Relaxed structures: HfTiO4

A uniaxial stress strained HfTiO4 along [100]. Positive strain is tensile. The atoms and the rest of the lattice relaxed, so that the only stress is the imposed one.

HfTiO4 (P-421m), -1% uniaxial strain along [100], relaxed in PBE (VASP):
{"group": "P2_12_12", "cell": {"a": 4.708, "b": 4.783, "c": 6.208}, "sites": [["Hf", "2b", 0, 0.5, 0.6273], ["O", "4c", 0.1935, 0.6886, 0.3635], ["O", "4c", 0.2005, 0.6954, 0.8876], ["Ti", "2b", 0, 0.5, 0.1178]]}

HfTiO4 (P-421m), -0.5% uniaxial strain along [100], relaxed in PBE (VASP):
{"group": "P2_12_12", "cell": {"a": 4.731, "b": 4.769, "c": 6.205}, "sites": [["Hf", "2b", 0, 0.5, 0.6272], ["O", "4c", 0.1923, 0.6898, 0.3635], ["O", "4c", 0.1991, 0.6966, 0.8876], ["Ti", "2b", 0, 0.5, 0.1177]]}

HfTiO4 (P-421m), +0.5% uniaxial strain along [100], relaxed in PBE (VASP):
{"group": "P2_12_12", "cell": {"a": 4.741, "b": 4.779, "c": 6.197}, "sites": [["Hf", "2b", 0, 0.5, 0.627], ["O", "4c", 0.1921, 0.3099, 0.3635], ["O", "4c", 0.1988, 0.3035, 0.8877], ["Ti", "2b", 0, 0.5, 0.1175]]}

HfTiO4 (P-421m), +1% uniaxial strain along [100], relaxed in PBE (VASP):
{"group": "P2_12_12", "cell": {"a": 4.727, "b": 4.803, "c": 6.193}, "sites": [["Hf", "2b", 0, 0.5, 0.6269], ["O", "4c", 0.1933, 0.311, 0.3635], ["O", "4c", 0.1998, 0.3047, 0.8877], ["Ti", "2b", 0, 0.5, 0.1174]]}

HfTiO4 (P-421m), +1% uniaxial strain along [100], other dimensions held, relaxed in PBE (VASP):
{"group": "P2_12_12", "cell": {"a": 4.755, "b": 4.803, "c": 6.201}, "sites": [["Hf", "2b", 0, 0.5, 0.6265], ["O", "4c", 0.1923, 0.31, 0.3635], ["O", "4c", 0.1983, 0.3043, 0.8878], ["Ti", "2b", 0, 0.5, 0.1169]]}
